Relaxed structures: MoSSe

In MoSSe, one S atom in 8 was replaced by N, P or Bi. All runs used one cell of 24 atoms, in which the atoms and the lattice relaxed.

N substituting for S in MoSSe (P63mc), 1 in 8, relaxed in PBE+D3(BJ) (VASP):
{"group": "P3m1", "cell": {"a": 6.402, "c": 12.306}, "sites": [["Mo", "1a", 0, 0, 0.7557], ["Mo", "1c", "2/3", "1/3", 0.2611], ["Mo", "3d", 0.1581, 0.3162, 0.2598], ["Mo", "3d", 0.5, 0.0001, 0.7544], ["N", "1a", 0, 0, 0.3376], ["S", "1c", "2/3", "1/3", 0.8792], ["S", "3d", 0.0023, 0.5011, 0.3833], ["S", "3d", 0.1673, 0.3346, 0.8791], ["Se", "1a", 0, 0, 0.1088], ["Se", "1c", "2/3", "1/3", 0.615], ["Se", "3d", 0.0013, 0.5006, 0.1224], ["Se", "3d", 0.1659, 0.3317, 0.6152]]}

P substituting for S in MoSSe (P63mc), 1 in 8, relaxed in PBE+D3(BJ) (VASP):
{"group": "P3m1", "cell": {"a": 6.45, "c": 12.146}, "sites": [["Mo", "1a", 0, 0, 0.7531], ["Mo", "1c", "2/3", "1/3", 0.2585], ["Mo", "3d", 0.0003, 0.5001, 0.7522], ["Mo", "3d", 0.1669, 0.3338, 0.2583], ["P", "1a", 0, 0, 0.3832], ["S", "1c", "2/3", "1/3", 0.8773], ["S", "3d", 0.0007, 0.5003, 0.3821], ["S", "3d", 0.167, 0.334, 0.8778], ["Se", "1a", 0, 0, 0.1181], ["Se", "1c", "2/3", "1/3", 0.612], ["Se", "3d", 0.1656, 0.3311, 0.6117], ["Se", "3d", 0.5011, 0.0023, 0.1171]]}

Bi substituting for S in MoSSe (P63mc), 1 in 8, spin-polarized, relaxed in PBE+D3(BJ) (VASP):
{"group": "P3m1", "cell": {"a": 6.447, "c": 12.768}, "sites": [["Bi", "1a", 0, 0, 0.4118], ["Mo", "1a", 0, 0, 0.7596], ["Mo", "1c", "2/3", "1/3", 0.2458], ["Mo", "3d", 0.168, 0.3361, 0.2441], ["Mo", "3d", 0.5005, 0.0009, 0.7611], ["S", "1c", "2/3", "1/3", 0.8805], ["S", "3d", 0.1661, 0.3323, 0.8801], ["S", "3d", 0.5007, 0.0015, 0.3646], ["Se", "1a", 0, 0, 0.1141], ["Se", "1c", "2/3", "1/3", 0.6258], ["Se", "3d", 0.1683, 0.3365, 0.627], ["Se", "3d", 0.5005, 0.001, 0.1105]]}
